Crystal record: Mg3HgTi4N8 (P1)

This crystal was derived from ZnTiN2 (Pna21) by replacing Zn by Cd, then replacing 75% of the Cd by Mg in an ordered pattern, then replacing Cd by Hg.

VASP relaxed the cell in r2SCAN, with PBE PAW potentials (N, Mg, Ti_sv, Hg), a 520 eV cutoff, Gaussian smearing of 0.1 eV. That geometry also served for the hybrid HSE06 (VASP). A copy was also relaxed with PBEsol (VASP).

Computing times, on virtual CPUs of a shared Intel Xeon server
Method | k-points | One run
r2SCAN (VASP) | 5×4×6 | 4.1 min on 12 CPUs
PBEsol (VASP) | 5×4×6 | 3.5 min on 4 CPUs
DD-r2SCANH (VASP) | 3×3×3 | 9.9 min on 16 CPUs
HSE06 (VASP) | 3×3×3 | 8.7 min on 16 CPUs
One run is the wall time to compute the 16-atom cell from scratch, at fixed geometry with those k-points, plus any analysis of its bands, orbitals and charges, which differs between methods. One run of DD-r2SCANH (VASP) leaves out the run for its permittivity.

Spin-orbit coupling is left out of the properties listed below, though the crystal holds Hg.

The crystal is triclinic, P1 (No. 1), with a = 5.294 Å, b = 5.775 Å, c = 6.748 Å, α = 90.2°, β = 90.1°, γ = 90.0°. Its sites are N (0.363, 0.933, 0.612), (0.856, 0.035, 0.386), (0.858, 0.581, 0.093), (0.364, 0.433, 0.891), (0.395, 0.904, 0.138), (0.895, 0.099, 0.859), (0.890, 0.607, 0.657), (0.437, 0.404, 0.363); Ti (0.998, 0.923, 0.628), (0.497, 0.072, 0.375), (0.499, 0.582, 0.124), (0.000, 0.420, 0.874); Mg (0.995, 0.916, 0.118), (0.493, 0.088, 0.877), (0.495, 0.589, 0.628); Hg (0.006, 0.414, 0.377).

Method | Band gap (eV) | Formation energy (eV/atom) | Volume per atom (Å³) | Harmonic-mean electron mass (m_e)
r2SCAN | 2.06 | −1.276 | 12.89 | 1.018
HSE06 | 2.78 | n/a | n/a | n/a
PBEsol | 1.76 | −1.149 | 12.76 | 0.989

In r2SCAN the gap is indirect; the valence edge is mainly N p.

At 0 K, the machine-learned potential PET-MAD-S 1.6 finds no imaginary vibration in a supercell of 32 atoms.